Relaxed structures: Ba2Cu2O3

In Ba2Cu2O3, a fraction x of the Cu atoms was replaced by Ag. Every composition used one cell of 7 atoms with 2 of these sites, and the atoms and the lattice relaxed.

Ba2Cu2O3 (C2/m), relaxed in rev-vdW-DF2 (VASP):
{"group": "C2/m", "cell": {"a": 13.384, "b": 4.047, "c": 5.595, "beta": 103.83}, "sites": [["Ba", "4i", 0.1336, 0.5, 0.2934], ["Cu", "4i", 0.0844, 0, 0.7867], ["O", "2a", 0, 0, 0], ["O", "4i", 0.1714, 0, 0.5913]]}

Ba2CuAgO3 (Cm), relaxed in PBEsol (our DFT code):
{"group": "Cm", "cell": {"a": 13.595, "b": 4.021, "c": 5.669, "beta": 106.12}, "sites": [["Ag", "2a", 0.4204, 0.5, 0.2272], ["Ba", "2a", 0.1336, 0.5, 0.2885], ["Ba", "2a", 0.364, 0, 0.713], ["Cu", "2a", 0.0834, 0, 0.7707], ["O", "2a", 0.0065, 0, 0.9859], ["O", "2a", 0.1686, 0, 0.586], ["O", "2a", 0.3235, 0.5, 0.4288]]}

Ba2CuAgO3 (Cm), relaxed in rev-vdW-DF2 (VASP):
{"group": "Cm", "cell": {"a": 13.678, "b": 4.034, "c": 5.772, "beta": 106.51}, "sites": [["Ag", "2a", 0.4175, 0.5, 0.2201], ["Ba", "2a", 0.1328, 0.5, 0.2908], ["Ba", "2a", 0.365, 0, 0.7109], ["Cu", "2a", 0.0859, 0, 0.7774], ["O", "2a", 0.0063, 0, 0.9862], ["O", "2a", 0.1691, 0, 0.5887], ["O", "2a", 0.3233, 0.5, 0.4259]]}

Ba2Ag2O3 (C2/m), relaxed in PBEsol (our DFT code):
{"group": "C2/m", "cell": {"a": 13.86, "b": 3.991, "c": 5.896, "beta": 108.81}, "sites": [["Ag", "4i", 0.0823, 0, 0.7681], ["Ba", "4i", 0.1344, 0.5, 0.2865], ["O", "2a", 0, 0, 0], ["O", "4i", 0.1742, 0, 0.572]]}
